Magnetic moments of Cs3Cd2CoF9 (Amm2)

The starting structure is that of K3MgCu2F9 (P4/mmm), with Mg replaced by Co, K replaced by Cs, and Cu replaced by Cd.

Method
VASP relaxed the atoms and the lattice in PBE+U, with PBE PAW potentials (F, Co, Cd, Cs_sv), a 520 eV cutoff, Gaussian smearing of 0.05 eV, U = 3.32 eV on Co d and 5×5×2 k-points along the computed cell's own vectors. r2SCAN was run once at that geometry, with no U, from the same starting spins. The spins are collinear and spin–orbit coupling is left out, so no moment has an orbital part. An atom's moment is the part within a sphere round it, so the atoms' moments needn't add up to the cell's. In a test, such moments on V to Ni lay typically 0.2 to 0.4 μB from measured ordered moments.

Computing times, on virtual CPUs of a shared Intel Xeon server
Method | k-points | Work | Runs | Total CPU time
PBE+U (VASP) | 5×5×2 | 1 cell of 15 atoms, relaxed | 14 | 8.6 h
r2SCAN (VASP) | 5×5×2 | 1 cell of 15 atoms, fixed geometry | 1 | 1.8 h
A total includes any relaxation, mostly from another method's geometry, and further runs for band edges, spin states, other properties or references, whose cells and meshes can differ.

The PBE+U formation energy is against the pure elements, each relaxed by the same method but with no U on Co. It includes the fitted corrections of Wang et al. (2021) that the Materials Project uses: −0.462 eV for each F and −1.638 eV for each Co. In a test on known compounds, such values lay typically 0.05 eV per atom from measured enthalpies, and over 0.18 in one case of ten. It doesn't show whether the crystal is stable against other compounds.

Results
Property | Method and value
Net spin moment of the 15-atom cell | PBE+U gives 3.00 μB, r2SCAN gives 3.03 μB
Formation energy | PBE+U gives −2.678 eV/atom
Volume | PBE+U gives 18.01 Å³ per atom

In PBE+U the state given has parallel spins, and a gap at the computed k-points. Its spins started with sizes of 4 μB on Co. The crystal was relaxed from a start with parallel spins. No other order was tried, so the true one is left open. While the symmetry was kept, the lowest of these states had partly filled d levels and no gap. So it was relaxed again with no symmetry, which lets the d orbitals fill otherwise. That lowered it by 58 meV per atom, and gave the structure and values here. The orders weren't compared again. Any distortions of under 0.02 Å were then averaged out. The crystal started in the space group P4/mmm and ended in Amm2. That change may belong to this one state at 0 K, and need not be seen in a sample.

Structure
The crystal is orthorhombic (Amm2). Its 15-atom cell in fractional coordinates:
a, b, c = 4.503, 4.503, 13.325 Å; α, β, γ = 90°, 90°, 89.98°
F 0.501 0.0135 0.9989
F 0.5011 0.9983 0.3272
F 0.5011 0.9983 0.6707
F 0.4966 0.5023 0.848
F 0.4966 0.5023 0.1498
F 0.5004 0.4984 0.4989
F 0.9854 0.4979 0.9989
F 0.0005 0.4978 0.3272
F 0.0005 0.4978 0.6707
Co 0.5163 0.4826 0.9989
Cd 0.5006 0.4982 0.3259
Cd 0.5006 0.4982 0.672
Cs 0.0031 0.9958 0.8416
Cs 0.0031 0.9958 0.1562
Cs 0.0006 0.9982 0.4989

Spin moments in μB, in the same order of atoms:
PBE+U: 0.04 0.00 0.00 0.03 0.03 0.00 0.04 0.00 0.00 2.80 0.00 0.00 0.00 0.00 0.00
r2SCAN: 0.05 0.00 0.00 0.04 0.04 0.00 0.05 0.00 0.00 2.77 0.00 0.00 0.00 0.00 0.00